Relaxed structures: CaZn2GaAl

In CaZn2GaAl, a fraction x of the Ca atoms was replaced by Li. Every composition used one cell of 10 atoms with 2 of these sites, and the atoms and the lattice relaxed.

CaZn2GaAl (F222), relaxed in optPBE-vdW (VASP) (doubtful: the k-mesh, or the interpolation on it, may be too coarse):
{"group": "F222", "cell": {"a": 5.832, "b": 5.86, "c": 11.476}, "sites": [["Al", "4c", 0.25, 0.25, 0.25], ["Ca", "4a", 0, 0, 0], ["Ga", "4d", 0.25, 0.25, 0.75], ["Zn", "8g", 0, 0, 0.392]]}

CaZn2GaAl (F222), relaxed in WC (GPAW) (doubtful: the k-mesh, or the interpolation on it, may be too coarse):
{"group": "F222", "cell": {"a": 5.746, "b": 5.779, "c": 11.237}, "sites": [["Al", "4c", 0.25, 0.25, 0.25], ["Ca", "4a", 0, 0, 0], ["Ga", "4d", 0.25, 0.25, 0.75], ["Zn", "8g", 0, 0, 0.3919]]}

CaZn2GaAl (F222), relaxed in r2SCAN+D3(BJ) (our DFT code) (doubtful: the k-mesh, or the interpolation on it, may be too coarse):
{"group": "F222", "cell": {"a": 5.707, "b": 5.734, "c": 11.229}, "sites": [["Al", "4c", 0.25, 0.25, 0.25], ["Ca", "4a", 0, 0, 0], ["Ga", "4d", 0.25, 0.25, 0.75], ["Zn", "8g", 0, 0, 0.3917]]}

CaZn2GaAl (F222), relaxed in HSE06 (our DFT code) (doubtful: the k-mesh, or the interpolation on it, may be too coarse):
{"group": "F222", "cell": {"a": 5.774, "b": 5.782, "c": 11.595}, "sites": [["Al", "4c", 0.25, 0.25, 0.25], ["Ca", "4a", 0, 0, 0], ["Ga", "4d", 0.25, 0.25, 0.75], ["Zn", "8g", 0, 0, 0.3926]]}

CaZn2GaAl (F222), relaxed in LDA (SIESTA) (doubtful: the k-mesh, or the interpolation on it, may be too coarse):
{"group": "F222", "cell": {"a": 5.626, "b": 5.641, "c": 11.26}, "sites": [["Al", "4c", 0.25, 0.25, 0.25], ["Ca", "4a", 0, 0, 0], ["Ga", "4d", 0.25, 0.25, 0.75], ["Zn", "8g", 0, 0, 0.3933]]}

LiCaZn4Ga2Al2 (C222), relaxed in PBEsol (our DFT code) (doubtful: the k-mesh, or the interpolation on it, may be too coarse):
{"group": "C222", "cell": {"a": 5.601, "b": 11.582, "c": 5.523}, "sites": [["Al", "4k", 0.25, 0.25, 0.7484], ["Ca", "2c", 0, 0.5, 0.5], ["Ga", "4k", 0.25, 0.25, 0.2537], ["Li", "2a", 0, 0, 0], ["Zn", "4g", 0, 0.3949, 0], ["Zn", "4h", 0, 0.1033, 0.5]]}

LiCaZn4Ga2Al2 (C222), relaxed in optPBE-vdW (VASP) (doubtful: the k-mesh, or the interpolation on it, may be too coarse):
{"group": "C222", "cell": {"a": 5.717, "b": 11.814, "c": 5.634}, "sites": [["Al", "4k", 0.25, 0.25, 0.748], ["Ca", "2c", 0, 0.5, 0.5], ["Ga", "4k", 0.25, 0.25, 0.2538], ["Li", "2a", 0, 0, 0], ["Zn", "4g", 0, 0.3948, 0], ["Zn", "4h", 0, 0.1032, 0.5]]}

LiCaZn4Ga2Al2 (C222), relaxed in WC (GPAW) (doubtful: the k-mesh, or the interpolation on it, may be too coarse):
{"group": "C222", "cell": {"a": 5.625, "b": 11.573, "c": 5.566}, "sites": [["Al", "4k", 0.25, 0.25, 0.7487], ["Ca", "2c", 0, 0.5, 0.5], ["Ga", "4k", 0.25, 0.25, 0.2532], ["Li", "2a", 0, 0, 0], ["Zn", "4g", 0, 0.3948, 0], ["Zn", "4h", 0, 0.1035, 0.5]]}

LiCaZn4Ga2Al2 (C222), relaxed in r2SCAN+D3(BJ) (our DFT code) (doubtful: the k-mesh, or the interpolation on it, may be too coarse):
{"group": "C222", "cell": {"a": 5.588, "b": 11.546, "c": 5.514}, "sites": [["Al", "4k", 0.25, 0.25, 0.7482], ["Ca", "2c", 0, 0.5, 0.5], ["Ga", "4k", 0.25, 0.25, 0.254], ["Li", "2a", 0, 0, 0], ["Zn", "4g", 0, 0.3945, 0], ["Zn", "4h", 0, 0.1035, 0.5]]}

LiCaZn4Ga2Al2 (C222), relaxed in HSE06 (our DFT code) (doubtful: the k-mesh, or the interpolation on it, may be too coarse):
{"group": "C222", "cell": {"a": 5.659, "b": 11.926, "c": 5.548}, "sites": [["Al", "4k", 0.25, 0.25, 0.7464], ["Ca", "2c", 0, 0.5, 0.5], ["Ga", "4k", 0.25, 0.25, 0.255], ["Li", "2a", 0, 0, 0], ["Zn", "4g", 0, 0.395, 0], ["Zn", "4h", 0, 0.1021, 0.5]]}

LiCaZn4Ga2Al2 (C222), relaxed in LDA (SIESTA) (doubtful: the k-mesh, or the interpolation on it, may be too coarse):
{"group": "C222", "cell": {"a": 5.502, "b": 11.587, "c": 5.424}, "sites": [["Al", "4k", 0.25, 0.25, 0.7485], ["Ca", "2c", 0, 0.5, 0.5], ["Ga", "4k", 0.25, 0.25, 0.2537], ["Li", "2a", 0, 0, 0], ["Zn", "4g", 0, 0.3961, 0], ["Zn", "4h", 0, 0.1023, 0.5]]}

LiZn2GaAl (F222), relaxed in r2SCAN (our DFT code) (doubtful: the k-mesh, or the interpolation on it, may be too coarse):
{"group": "F222", "cell": {"a": 5.376, "b": 5.414, "c": 11.941}, "sites": [["Al", "4d", 0.25, 0.25, 0.75], ["Ga", "4c", 0.25, 0.25, 0.25], ["Li", "4a", 0, 0, 0], ["Zn", "8g", 0, 0, 0.4]]}

LiZn2GaAl (F222), relaxed in PBEsol (our DFT code) (doubtful: the k-mesh, or the interpolation on it, may be too coarse):
{"group": "F222", "cell": {"a": 5.332, "b": 5.373, "c": 11.974}, "sites": [["Al", "4d", 0.25, 0.25, 0.75], ["Ga", "4c", 0.25, 0.25, 0.25], ["Li", "4a", 0, 0, 0], ["Zn", "8g", 0, 0, 0.4007]]}

LiZn2GaAl (F222), relaxed in optPBE-vdW (VASP) (doubtful: the k-mesh, or the interpolation on it, may be too coarse):
{"group": "F222", "cell": {"a": 5.432, "b": 5.485, "c": 12.242}, "sites": [["Al", "4d", 0.25, 0.25, 0.75], ["Ga", "4c", 0.25, 0.25, 0.25], ["Li", "4a", 0, 0, 0], ["Zn", "8g", 0, 0, 0.401]]}

LiZn2GaAl (F222), relaxed in r2SCAN+D3(BJ) (our DFT code) (doubtful: the k-mesh, or the interpolation on it, may be too coarse):
{"group": "F222", "cell": {"a": 5.321, "b": 5.353, "c": 11.914}, "sites": [["Al", "4d", 0.25, 0.25, 0.75], ["Ga", "4c", 0.25, 0.25, 0.25], ["Li", "4a", 0, 0, 0], ["Zn", "8g", 0, 0, 0.4005]]}

LiZn2GaAl (F222), relaxed in HSE06 (our DFT code) (doubtful: the k-mesh, or the interpolation on it, may be too coarse):
{"group": "F222", "cell": {"a": 5.352, "b": 5.416, "c": 12.33}, "sites": [["Al", "4d", 0.25, 0.25, 0.75], ["Ga", "4c", 0.25, 0.25, 0.25], ["Li", "4a", 0, 0, 0], ["Zn", "8g", 0, 0, 0.4017]]}

LiZn2GaAl (F222), relaxed in LDA (SIESTA) (doubtful: the k-mesh, or the interpolation on it, may be too coarse):
{"group": "F222", "cell": {"a": 5.244, "b": 5.271, "c": 11.969}, "sites": [["Al", "4d", 0.25, 0.25, 0.75], ["Ga", "4c", 0.25, 0.25, 0.25], ["Li", "4a", 0, 0, 0], ["Zn", "8g", 0, 0, 0.4014]]}
